NaPdAu3C6N6 (P312)

This crystal was modelled from KNiAu3C6N6 (P312) by replacing Ni by Pd, then replacing K by Na.

The geometry is from r2SCAN (VASP, 520 eV cutoff) under symmetry constraints. Values from PBEsol (VASP) follow a separate relaxation.

Computing times, on virtual CPUs of a shared AMD EPYC server
Method | k-points | One run
r2SCAN (VASP) | 5×5×4 | 4.2 min on 2 CPUs
PBEsol (VASP) | 5×5×4 | 3.3 min on 1 CPU
One run is the wall time to compute the 17-atom cell from scratch, at fixed geometry with those k-points, plus any analysis of its bands, orbitals and charges, which differs between methods.

The formation energy's elemental references include diamond-cubic C. The density of states is a broadened average over interpolated bands, and can be 20% or more from the value at the Fermi level itself. The k-mesh alone can make changes of about 3% in the density of states, so its trend here is hardly resolved. A review of the runs doubts the density of states, as the average over energy may be far from the value at the Fermi level itself, and can even change the other way.

data_NaPdAu3C6N6
_symmetry_space_group_name_H-M 'P312'
_symmetry_Int_Tables_number 149
_cell_length_a 6.335
_cell_length_b 6.335
_cell_length_c 8.196
_cell_angle_alpha 90
_cell_angle_beta 90
_cell_angle_gamma 120
loop_
_atom_site_label
_atom_site_fract_x
_atom_site_fract_y
_atom_site_fract_z
C1 0.3323 0.0287 0.2829
N1 0.0589 0.3802 0.1555
Na1 0 0 0
Pd1 0.3333 0.6667 0
Au1 0.3372 0.1686 0.5

Method | Formation energy (eV/atom) | Volume per atom (Å³) | Density of states within 0.4 eV of E_F (states/eV per atom)
r2SCAN | 0.276 | 16.75 | 0.33
PBEsol | 0.381 | 16.23 | 0.33

It has no band gap in r2SCAN, and the states at the Fermi level are mainly Pd d. The hybrid HSE06 in the program VASP has no result, as it failed a test of convergence. The machine-learned potential MACE-MPA-0 has no result, as it relaxes the parent to another structure.

In r2SCAN it is unstable against its elements.